Orthorhombic Nb2TaMo3 from first principles

This crystal was modelled from Nb2WMo3 (Cmm2; itself made from Mo by substitution) by replacing W by Ta.

Method
Our DFT code relaxed the cell in r2SCAN, with our DFT code's soft PAW datasets, plane waves to 500 eV, Gaussian smearing of 0.1 eV. A copy was also relaxed with PBEsol (our DFT code).

Computing times, on virtual CPUs of a shared Intel Xeon server
Method | k-points | One run
r2SCAN (our DFT code) | 15×15×3 | 2.1 min on 2 CPUs
PBEsol (our DFT code) | 15×15×3 | 3 min on 1 CPU
revTPSS (VASP) | 15×15×3 | not given
HSE06 (our DFT code) | 12×12×3 | 2.6 min on 6 CPUs
PBEsol+DMFT (w2dynamics) | 14×14×2 | not given
One run is the wall time to compute the 6-atom cell from scratch, at fixed geometry with those k-points, plus any analysis of its bands, orbitals and charges, which differs between methods. DMFT's k-points and times are for primitive cells, which can have fewer atoms, and one run covers its bands and all the iterations of its loop.

The plasma energy is the unscreened one, from the bands' slopes on the Fermi surface, which was sampled on a fine grid of its own, and not on the k-mesh. It is not the plasmon's energy, which is shifted by transitions between bands. Among metals that have been measured, Drude fits to optical data mostly come within 10% of such values for simple and noble metals. They are up to about 40% lower for transition metals and their compounds, and lower still for strongly correlated ones. The mean over directions is a root mean square. Spin-orbit coupling can matter with Ta: in tests on metals with 5d elements, it lowered the plasma energy by 5% typically and 17% at most. The resistivity is only the part that phonons cause in a perfect, ordered crystal, by the Boltzmann equation with harmonic phonons and no thermal expansion. In tests, half of 74 compounds measured 1.1 to 2 times r2SCAN's value, or 1.2 to 2.1 times PBEsol's, in part from their defects. A quarter measured more, carbides often several times as much, and a few about a third less than was computed. Spin-orbit coupling is left out, and can matter with Ta: in tests with Ta, W, Re, Ir and Pt, leaving it out put the resistivity 4 to 36% low. The mean over directions is the inverse of the mean conductivity, and is near a polycrystal's value.

Structure
The crystal is orthorhombic (Cmm2). Its primitive cell in POSCAR format:
Nb2TaMo3
1.0
1.6 -2.2929 0
1.6 2.2929 0
0 0 13.6818
Nb Mo Ta
2 3 1
Direct
0 0 0.9991
0.5 0.5 0.1766
0 0 0.3424
0.5 0.5 0.5002
0 0 0.6584
0.5 0.5 0.8232

Properties
Property | r2SCAN | PBEsol
Formation energy (eV/atom) | −0.044 | −0.047
Volume per atom (Å³) | 16.73 | 16.36
Resistivity from phonons at 300 K (mean over directions), in μΩ cm | 9.65 | 8.51
Drude plasma energy (mean over directions), in eV | 6.86 | 7.06

It has no band gap in r2SCAN, and the states at the Fermi level are mainly Nb d and Mo d. It has none in HSE06 either. Dynamical mean-field theory (PBEsol+DMFT in w2dynamics; U = 3.2 eV and J = 0.53 eV on Mo d; U = 3 eV and J = 0.48 eV on Nb d) describes the paramagnet at 600 K. Such results depend on U and J. The paramagnet is a Fermi liquid. It has a mass enhancement of 1.1 and no large unscreened d moment.

Stability
At 0 K, r2SCAN finds no imaginary vibration in a supercell of 300 atoms.